Relaxed structures: InAl2NAs2

Biaxial strain was applied to InAl2NAs2 in the (0001) plane. Positive strain is tensile. Indices refer to the conventional cell of the ordered crystal (P3m1). The atoms and the rest of the lattice relaxed, so that the only stress is the imposed one.

InAl2NAs2 (P3m1), relaxed in rMS-RPBEl (VASP):
{"group": "P3m1", "cell": {"a": 3.897, "c": 9.438}, "sites": [["Al", "1a", 0, 0, 0.9932], ["Al", "1b", "1/3", "2/3", 0.6334], ["As", "1a", 0, 0, 0.7325], ["As", "1c", "2/3", "1/3", 0.0882], ["In", "1c", "2/3", "1/3", 0.3685], ["N", "1b", "1/3", "2/3", 0.4341]]}

InAl2NAs2 (P3m1), -0.5% biaxial strain in the (0001) plane, relaxed in r2SCAN (VASP):
{"group": "P3m1", "cell": {"a": 3.839, "c": 9.393}, "sites": [["Al", "1a", 0, 0, 0.9926], ["Al", "1b", "1/3", "2/3", 0.6334], ["As", "1a", 0, 0, 0.7333], ["As", "1c", "2/3", "1/3", 0.0885], ["In", "1c", "2/3", "1/3", 0.3676], ["N", "1b", "1/3", "2/3", 0.4347]]}

InAl2NAs2 (P3m1), -0.5% biaxial strain in the (0001) plane, relaxed in PBEsol (VASP):
{"group": "P3m1", "cell": {"a": 3.835, "c": 9.403}, "sites": [["Al", "1a", 0, 0, 0.9927], ["Al", "1b", "1/3", "2/3", 0.6325], ["As", "1a", 0, 0, 0.7333], ["As", "1c", "2/3", "1/3", 0.0899], ["In", "1c", "2/3", "1/3", 0.3682], ["N", "1b", "1/3", "2/3", 0.4333]]}

InAl2NAs2 (P3m1), -0.5% biaxial strain in the (0001) plane, relaxed in rMS-RPBEl (VASP):
{"group": "P3m1", "cell": {"a": 3.877, "c": 9.46}, "sites": [["Al", "1a", 0, 0, 0.9928], ["Al", "1b", "1/3", "2/3", 0.6331], ["As", "1a", 0, 0, 0.7329], ["As", "1c", "2/3", "1/3", 0.0887], ["In", "1c", "2/3", "1/3", 0.3682], ["N", "1b", "1/3", "2/3", 0.4342]]}

InAl2NAs2 (P3m1), -1% biaxial strain in the (0001) plane, relaxed in r2SCAN (VASP):
{"group": "P3m1", "cell": {"a": 3.82, "c": 9.417}, "sites": [["Al", "1a", 0, 0, 0.9921], ["Al", "1b", "1/3", "2/3", 0.6331], ["As", "1a", 0, 0, 0.7337], ["As", "1c", "2/3", "1/3", 0.089], ["In", "1c", "2/3", "1/3", 0.3672], ["N", "1b", "1/3", "2/3", 0.4348]]}

InAl2NAs2 (P3m1), -1% biaxial strain in the (0001) plane, relaxed in PBEsol (VASP):
{"group": "P3m1", "cell": {"a": 3.815, "c": 9.429}, "sites": [["Al", "1a", 0, 0, 0.9923], ["Al", "1b", "1/3", "2/3", 0.6322], ["As", "1a", 0, 0, 0.7338], ["As", "1c", "2/3", "1/3", 0.0905], ["In", "1c", "2/3", "1/3", 0.3678], ["N", "1b", "1/3", "2/3", 0.4335]]}

InAl2NAs2 (P3m1), -1% biaxial strain in the (0001) plane, relaxed in rMS-RPBEl (VASP):
{"group": "P3m1", "cell": {"a": 3.858, "c": 9.484}, "sites": [["Al", "1a", 0, 0, 0.9924], ["Al", "1b", "1/3", "2/3", 0.6328], ["As", "1a", 0, 0, 0.7333], ["As", "1c", "2/3", "1/3", 0.0892], ["In", "1c", "2/3", "1/3", 0.3679], ["N", "1b", "1/3", "2/3", 0.4344]]}

InAl2NAs2 (P3m1), -1.5% biaxial strain in the (0001) plane, relaxed in r2SCAN (VASP):
{"group": "P3m1", "cell": {"a": 3.801, "c": 9.441}, "sites": [["Al", "1a", 0, 0, 0.9917], ["Al", "1b", "1/3", "2/3", 0.6328], ["As", "1a", 0, 0, 0.7341], ["As", "1c", "2/3", "1/3", 0.0895], ["In", "1c", "2/3", "1/3", 0.3668], ["N", "1b", "1/3", "2/3", 0.435]]}

InAl2NAs2 (P3m1), -1.5% biaxial strain in the (0001) plane, relaxed in PBEsol (VASP):
{"group": "P3m1", "cell": {"a": 3.796, "c": 9.455}, "sites": [["Al", "1a", 0, 0, 0.9918], ["Al", "1b", "1/3", "2/3", 0.6319], ["As", "1a", 0, 0, 0.7342], ["As", "1c", "2/3", "1/3", 0.091], ["In", "1c", "2/3", "1/3", 0.3674], ["N", "1b", "1/3", "2/3", 0.4337]]}

InAl2NAs2 (P3m1), -1.5% biaxial strain in the (0001) plane, relaxed in rMS-RPBEl (VASP):
{"group": "P3m1", "cell": {"a": 3.838, "c": 9.507}, "sites": [["Al", "1a", 0, 0, 0.9919], ["Al", "1b", "1/3", "2/3", 0.6325], ["As", "1a", 0, 0, 0.7337], ["As", "1c", "2/3", "1/3", 0.0897], ["In", "1c", "2/3", "1/3", 0.3676], ["N", "1b", "1/3", "2/3", 0.4346]]}

InAl2NAs2 (P3m1), -1.5% biaxial strain in the (0001) plane, other dimensions held, relaxed in r2SCAN (VASP):
{"group": "P3m1", "cell": {"a": 3.801, "c": 9.37}, "sites": [["Al", "1a", 0, 0, 0.9922], ["Al", "1b", "1/3", "2/3", 0.6331], ["As", "1a", 0, 0, 0.7339], ["As", "1c", "2/3", "1/3", 0.0893], ["In", "1c", "2/3", "1/3", 0.3672], ["N", "1b", "1/3", "2/3", 0.4344]]}

InAl2NAs2 (P3m1), -1.5% biaxial strain in the (0001) plane, other dimensions held, relaxed in PBEsol (VASP):
{"group": "P3m1", "cell": {"a": 3.796, "c": 9.377}, "sites": [["Al", "1a", 0, 0, 0.9923], ["Al", "1b", "1/3", "2/3", 0.6322], ["As", "1a", 0, 0, 0.734], ["As", "1c", "2/3", "1/3", 0.0908], ["In", "1c", "2/3", "1/3", 0.3678], ["N", "1b", "1/3", "2/3", 0.433]]}

InAl2NAs2 (P3m1), -1.5% biaxial strain in the (0001) plane, other dimensions held, relaxed in rMS-RPBEl (VASP):
{"group": "P3m1", "cell": {"a": 3.838, "c": 9.438}, "sites": [["Al", "1a", 0, 0, 0.9924], ["Al", "1b", "1/3", "2/3", 0.6327], ["As", "1a", 0, 0, 0.7335], ["As", "1c", "2/3", "1/3", 0.0896], ["In", "1c", "2/3", "1/3", 0.3679], ["N", "1b", "1/3", "2/3", 0.4339]]}
